Relaxed structures: Cu

Films of Cu with (111) faces were cut to different thicknesses. Each has the bulk's composition, and bare surfaces. The in-plane lattice was held at the bulk's, and all atoms relaxed.

The (111) surface of Cu (Fm-3m), 6.3 Å film, relaxed in PBE (Quantum ESPRESSO) (doubtful):
3
Lattice="2.5587 0 0 -1.2794 2.2159 0 0 0 17.1859" pbc="T T F"
Cu 1.279 0.739 6.517
Cu 0 1.477 8.593
Cu 0 0 10.668

The (111) surface of Cu (Fm-3m), 10.5 Å film, relaxed in PBE (Quantum ESPRESSO):
5
Lattice="2.5587 0 0 -1.2794 2.2159 0 0 0 21.3717" pbc="T T F"
Cu 1.279 0.739 6.511
Cu 0 1.477 8.598
Cu 0 0 10.686
Cu 1.279 0.739 12.774
Cu 0 1.477 14.861

The (111) surface of Cu (Fm-3m), 12.6 Å film, relaxed in PBE (Quantum ESPRESSO):
6
Lattice="2.5587 0 0 -1.2794 2.2159 0 0 0 23.4646" pbc="T T F"
Cu 1.279 0.739 6.504
Cu 0 1.477 8.591
Cu 0 0 10.685
Cu 1.279 0.739 12.78
Cu 0 1.477 14.874
Cu 0 0 16.961
